Relaxed structures: BN

Biaxial strain was applied to BN in the (10-10) plane. Positive strain is tensile. The atoms and the rest of the lattice relaxed, so that the only stress is the imposed one.

BN (P63mc), -0.8% biaxial strain in the (10-10) plane, relaxed in PBEsol (VASP):
{"group": "Cmc2_1", "cell": {"a": 2.522, "b": 4.411, "c": 4.172}, "sites": [["B", "4a", 0, 0.3333, 0.5003], ["N", "4a", 0, 0.3338, 0.8747]]}

BN (P63mc), +0.8% biaxial strain in the (10-10) plane, relaxed in PBEsol (VASP):
{"group": "Cmc2_1", "cell": {"a": 2.563, "b": 4.396, "c": 4.239}, "sites": [["B", "4a", 0, 0.3334, 0.9998], ["N", "4a", 0, 0.3329, 0.6252]]}

BN (P63mc), +1.6% biaxial strain in the (10-10) plane, relaxed in PBEsol (VASP):
{"group": "Cmc2_1", "cell": {"a": 2.583, "b": 4.389, "c": 4.273}, "sites": [["B", "4a", 0, 0.3334, 0.9998], ["N", "4a", 0, 0.3325, 0.6252]]}

BN (P63mc), +1.6% biaxial strain in the (10-10) plane, other dimensions held, relaxed in PBEsol (VASP):
{"group": "Cmc2_1", "cell": {"a": 2.583, "b": 4.404, "c": 4.273}, "sites": [["B", "4a", 0, 0.3334, 0.9999], ["N", "4a", 0, 0.3327, 0.6251]]}
